Monoclinic Li2TlVO4 from first principles

The starting structure is that of Li3SbO4 (P2/c), with Sb replaced by V, and the Li on one of its sites replaced by Tl.

VASP relaxed the atoms and the lattice in PBE+U, with PBE PAW potentials (Li_sv, O, V_pv, Tl_d), a 520 eV cutoff, Gaussian smearing of 0.05 eV, U = 3.25 eV on V d and 5×4×5 k-points along the computed cell's own vectors. r2SCAN was run once at that geometry, with no U, from the same starting spins. The spins are collinear and spin–orbit coupling is left out, so no moment has an orbital part. An atom's moment is the part within a sphere round it, so the atoms' moments needn't add up to the cell's. In a test, such moments on V to Ni lay typically 0.2 to 0.4 μB from measured ordered moments. In a test, a search of spin orders like the one below ended with antiparallel spins for three in four known antiferromagnets, and with parallel ones for seven in eight ferromagnets.

Computing times, on virtual CPUs of a shared server
Method | k-points | Work | Runs | Total CPU time
PBE+U (VASP) | 5×4×5 | 1 cell of 16 atoms, relaxed | 11 | 6.3 h
r2SCAN (VASP) | 5×4×5 | 1 cell of 16 atoms, fixed geometry | 1 | 3.2 h
A total includes any relaxation, mostly from another method's geometry, and further runs for band edges, spin states, other properties or references, whose cells and meshes can differ.

The atoms moved far, or the cell changed much in shape, as it relaxed. So its bonds may not be those of the starting structure. The PBE+U formation energy is against the pure elements, each relaxed by the same method but with no U on V. It includes the fitted corrections of Wang et al. (2021) that the Materials Project uses: −0.687 eV for each O and −1.700 eV for each V. In a test on known compounds, such values lay typically 0.05 eV per atom from measured enthalpies, and over 0.18 in one case of ten. It doesn't show whether the crystal is stable against other compounds.

The crystal is monoclinic (P2/c). Its 16-atom cell in JSON:
{"lattice_angstrom": [[5.2273, 0.0, 0.0108], [0.0, 6.6404, 0.0], [-1.6566, 0.0, 5.1217]], "species": ["Li", "Li", "Li", "Li", "O", "O", "O", "O", "O", "O", "O", "O", "V", "V", "Tl", "Tl"], "fractional": [[0.5, 0.7126, 0.25], [0.5, 0.2874, 0.75], [0.5, 0.8679, 0.75], [0.5, 0.1321, 0.25], [0.7723, 0.8927, 0.499], [0.7576, 0.3321, 0.5398], [0.7576, 0.6679, 0.0398], [0.2424, 0.6679, 0.4602], [0.2277, 0.1073, 0.501], [0.7723, 0.1073, 0.999], [0.2424, 0.3321, 0.9602], [0.2277, 0.8927, 0.001], [0.0, 0.8882, 0.25], [0.0, 0.1118, 0.75], [0.0, 0.3829, 0.25], [0.0, 0.6171, 0.75]]}

Spin moments in μB, in the same order of atoms:
PBE+U: 0.00 0.00 0.00 0.00 −0.01 0.06 −0.06 −0.06 0.01 0.01 0.06 −0.01 1.78 −1.78 0.02 −0.02
r2SCAN: 0.00 0.00 0.00 0.00 −0.02 0.08 −0.08 −0.08 0.02 0.02 0.08 −0.02 1.60 −1.60 0.01 −0.01

Property | Method and value
Net spin moment of the 16-atom cell | PBE+U gives 0.00 μB, r2SCAN gives 0.00 μB
Formation energy | PBE+U gives −1.953 eV/atom
Volume | PBE+U gives 11.12 Å³ per atom

In PBE+U the state given has antiparallel spins that cancel, and a gap at the computed k-points. Its spins started with sizes of 3 μB on V. The crystal was first relaxed from a start with parallel spins, and one other pattern of signs was then tried at that geometry. That lay 15 meV per atom of V below the first state, so it was relaxed in its turn and is the one given. The first had parallel spins, with a net moment of 4.00 μB for this cell. An order that wasn't tried may lie lower. The relaxation kept the symmetry of the atoms and their starting spins. Any distortions of under 0.02 Å were then averaged out.